Computed properties of Tl6SeO6 (R-3)

This crystal was derived from Tl6TeO6 (R-3) by replacing Te by Se.

The geometry is from PBE (VASP, 520 eV cutoff) under symmetry constraints. Single-point runs followed with the hybrid HSE06@PBE (GPAW) and mBJ (VASP).

Computing times, on virtual CPUs of a shared server
Method | k-points | One run
PBE (VASP) | 4×4×4 | not given
mBJ (VASP) | 4×4×4 | not given
HSE06@PBE (GPAW) | 2×2×2 | 2.4 min on 4 CPUs
One run is the wall time to compute the 13-atom cell from scratch, at fixed geometry with those k-points, plus any analysis of its bands, orbitals and charges, which differs between methods.

An atom moved by 1.2 Å as the cell relaxed, so its bonds may not be those that it was built with. Spin-orbit coupling is left out of the properties listed below, though the crystal holds Tl.

The crystal is trigonal (R-3). Its primitive cell in POSCAR format:
Tl6SeO6
1.0
2.779 4.8134 3.1409
-5.5581 0 3.1409
2.779 -4.8134 3.1409
O Se Tl
6 1 6
Direct
0.8804 0.047 0.7303
0.047 0.7303 0.8804
0.7303 0.8804 0.047
0.1196 0.953 0.2697
0.953 0.2697 0.1196
0.2697 0.1196 0.953
0 0 0
0.7226 0.4351 0.858
0.4351 0.858 0.7226
0.858 0.7226 0.4351
0.2774 0.5649 0.142
0.5649 0.142 0.2774
0.142 0.2774 0.5649

Tl has 4 O at 2.51 to 2.92 Å; Se has 6 O at 1.87 Å.

Property | Method and value
Band gap (eV) | PBE gives 1.57, HSE06@PBE gives 2.34, mBJ gives 2.22
Formation energy (eV/atom) | PBE gives −0.636
Volume per atom (Å³) | PBE gives 19.39
Harmonic-mean electron mass (m_e) | PBE gives 0.758
Harmonic-mean hole mass (m_e) | PBE gives 1.23, mBJ gives 1.32

In PBE the gap is nearly direct; the valence edge is mainly O p and Tl s; the conduction edge is mainly Tl p and O p. The machine-learned potential MACE-MPA-0 has no result, as it relaxes the parent to another structure.